SrMg2SnGe (I4mm)

This crystal was built from SrMg2Sn2 (I4/mmm) by making a 1 + 1 superlattice of Sn and Ge (001) planes (on the ordered crystal's own axes).

Method
We optimised the atoms and lattice with plane-wave r2SCAN in VASP, keeping the symmetry. We then ran TASK (VASP) on the result. For comparison we relaxed it with PBEsol (VASP) and the machine-learned potential PET-OMat-S.

Computing times, on virtual CPUs of a shared Intel Xeon server
Method | k-points | One run
r2SCAN (VASP) | 9×9×9 | not given
r2SCAN (GPAW) | 9×9×9 | 4.8 min on 8 CPUs
PBEsol (VASP) | 9×9×9 | not given
TASK (VASP) | 9×9×9 | not given
PET-OMat-S | n/a | under 1 s on 1 CPU
One run is the wall time to compute the 5-atom cell from scratch, at fixed geometry with those k-points, plus any analysis of its bands, orbitals and charges, which differs between methods.

TASK is a meta-GGA for band gaps, whose exchange depends strongly on the kinetic energy density, with LDA correlation. The density of states is a broadened average over interpolated bands, and can be 20% or more from the value at the Fermi level itself.

Structure
The crystal is tetragonal (I4mm). Its primitive cell in POSCAR format:
SrMg2SnGe
1.0
4.6404 0 0
0 4.6404 0
2.3202 2.3202 5.9563
Mg Sr Ge Sn
2 1 1 1
Direct
0.7447 0.2447 0.5105
0.2447 0.7447 0.5105
0.0013 0.0013 0.9974
0.6198 0.6198 0.7605
0.3895 0.3895 0.221

Properties
Property | Method and value
Formation energy (eV/atom) | r2SCAN gives −0.511, PBEsol gives −0.468, PET-OMat-S gives −0.435
Volume per atom (Å³) | r2SCAN gives 25.65, PBEsol gives 25.25, PET-OMat-S gives 26.25
Bulk modulus (GPa) | PET-OMat-S gives 40
Density of states within 0.4 eV of E_F (states/eV per atom) | r2SCAN gives 0.31, PBEsol gives 0.38, TASK gives 0.22

It has no band gap in r2SCAN.

Stability
At 0 K, PET-OMat-S finds no imaginary vibration in a supercell of 40 atoms.